HgPtAs2 (R3m)

This crystal was derived from MgRuAs2 (R3m; itself made from InP by substitution) by replacing Ru by Ir, then replacing Ir by Pt, then replacing Mg by Hg.

Structure relaxed by PBE in the program VASP. Relaxed separately: the machine-learned potential PET-MAD-S 1.6.

Computing times, on virtual CPUs of a shared server
Method | k-points | One run
PBE (VASP) | 11×11×11 | 1.8 min on 1 CPU
r2SCAN (VASP) | 11×11×11 | 4.7 min on 4 CPUs
PET-MAD-S 1.6 | n/a | under 1 s on 1 CPU
One run is the wall time to compute the 4-atom cell from scratch, at fixed geometry with those k-points, plus any analysis of its bands, orbitals and charges, which differs between methods.

A machine-learned potential finds that this structure, once disturbed, distorts and gains at least 111 meV per atom. The density of states is a broadened average over interpolated bands, and can be 20% or more from the value at the Fermi level itself. The Fermi velocity is from interpolated bands, which at times puts it 10 to 20% too low.

Property | PBE | PET-MAD-S 1.6
Formation energy (eV/atom) | 0.108 | 0.098
Volume per atom (Å³) | 25.38 | 24.45
Density of states at E_F (states/eV per atom) | 0.53 | n/a
Mean Fermi velocity (10⁵ m/s) | 6.1 | n/a

It has no band gap in PBE, and the states at the Fermi level are mainly As p and Pt d.

At 0 K, PET-MAD-S 1.6 finds it unstable against strain. In PBE it is unstable against its elements.

{"space_group": "R3m (No. 160, hexagonal axes)", "abc_angstrom": [4.174, 4.174, 20.184], "angles": [90, 90, 120], "sites": [["Hg", "3a", 0, 0, 0.9951], ["As", "3a", 0, 0, 0.8624], ["As", "3a", 0, 0, 0.3875], ["Pt", "3a", 0, 0, 0.505]]}